Relaxed structures: ZnCu2

Biaxial strain was applied to ZnCu2 in the (001) plane. Positive strain is tensile. The atoms and the rest of the lattice relaxed, so that the only stress is the imposed one.

ZnCu2 (I4/mmm), relaxed in PBE (VASP):
{"group": "I4/mmm", "cell": {"a": 2.938, "c": 8.834}, "sites": [["Cu", "4e", 0, 0, 0.3317], ["Zn", "2a", 0, 0, 0]]}

ZnCu2 (I4/mmm), relaxed in revPBE (GPAW):
{"group": "I4/mmm", "cell": {"a": 2.965, "c": 8.918}, "sites": [["Cu", "4e", 0, 0, 0.3321], ["Zn", "2a", 0, 0, 0]]}

ZnCu2 (I4/mmm), -1% biaxial strain in the (001) plane, relaxed in PBE (VASP):
{"group": "I4/mmm", "cell": {"a": 2.909, "c": 8.992}, "sites": [["Cu", "4e", 0, 0, 0.3316], ["Zn", "2a", 0, 0, 0]]}

ZnCu2 (I4/mmm), -1% biaxial strain in the (001) plane, relaxed in revPBE (GPAW):
{"group": "I4/mmm", "cell": {"a": 2.936, "c": 9.073}, "sites": [["Cu", "4e", 0, 0, 0.332], ["Zn", "2a", 0, 0, 0]]}

ZnCu2 (I4/mmm), +1% biaxial strain in the (001) plane, relaxed in PBE (VASP):
{"group": "I4/mmm", "cell": {"a": 2.968, "c": 8.665}, "sites": [["Cu", "4e", 0, 0, 0.3317], ["Zn", "2a", 0, 0, 0]]}

ZnCu2 (I4/mmm), +1% biaxial strain in the (001) plane, relaxed in revPBE (GPAW):
{"group": "I4/mmm", "cell": {"a": 2.995, "c": 8.747}, "sites": [["Cu", "4e", 0, 0, 0.3321], ["Zn", "2a", 0, 0, 0]]}

ZnCu2 (I4/mmm), +2% biaxial strain in the (001) plane, relaxed in PBE (VASP):
{"group": "I4/mmm", "cell": {"a": 2.997, "c": 8.504}, "sites": [["Cu", "4e", 0, 0, 0.3317], ["Zn", "2a", 0, 0, 0]]}

ZnCu2 (I4/mmm), +2% biaxial strain in the (001) plane, relaxed in revPBE (GPAW):
{"group": "I4/mmm", "cell": {"a": 3.025, "c": 8.582}, "sites": [["Cu", "4e", 0, 0, 0.3321], ["Zn", "2a", 0, 0, 0]]}

ZnCu2 (I4/mmm), +2% biaxial strain in the (001) plane, relaxed in r2SCAN (GPAW):
{"group": "I4/mmm", "cell": {"a": 2.962, "c": 8.376}, "sites": [["Cu", "4e", 0, 0, 0.3321], ["Zn", "2a", 0, 0, 0]]}

ZnCu2 (I4/mmm), +2% biaxial strain in the (001) plane, other dimensions held, relaxed in PBE (VASP):
{"group": "I4/mmm", "cell": {"a": 2.997, "c": 8.832}, "sites": [["Cu", "4e", 0, 0, 0.3314], ["Zn", "2a", 0, 0, 0]]}

ZnCu2 (I4/mmm), +2% biaxial strain in the (001) plane, other dimensions held, relaxed in revPBE (GPAW):
{"group": "I4/mmm", "cell": {"a": 3.025, "c": 8.916}, "sites": [["Cu", "4e", 0, 0, 0.3319], ["Zn", "2a", 0, 0, 0]]}
